Relaxed structures: Fe3Ga

In Fe3Ga, every Ga atom was replaced by Ni or Ge. Each began in the structure of Fe3Ga, and the atoms and the lattice relaxed within its symmetry.

Fe3Ni (Pm-3m), spin-polarized, relaxed in WC (GPAW):
{"group": "Pm-3m", "cell": {"a": 3.498}, "sites": [["Fe", "3c", 0, 0.5, 0.5], ["Ni", "1a", 0, 0, 0]]}

Fe3Ge (Pm-3m), spin-polarized, relaxed in WC (GPAW):
{"group": "Pm-3m", "cell": {"a": 3.602}, "sites": [["Fe", "3c", 0, 0.5, 0.5], ["Ge", "1a", 0, 0, 0]]}

Fe3Ni (Pm-3m), held on the lattice of Fe3Ga, spin-polarized, relaxed in PBEsol (VASP):
{"group": "Pm-3m", "cell": {"a": 3.6}, "sites": [["Fe", "3c", 0, 0.5, 0.5], ["Ni", "1a", 0, 0, 0]]}

Fe3Ni (Pm-3m), held on the lattice of Fe3Ga, spin-polarized, relaxed in WC (GPAW):
{"group": "Pm-3m", "cell": {"a": 3.62}, "sites": [["Fe", "3c", 0, 0.5, 0.5], ["Ni", "1a", 0, 0, 0]]}
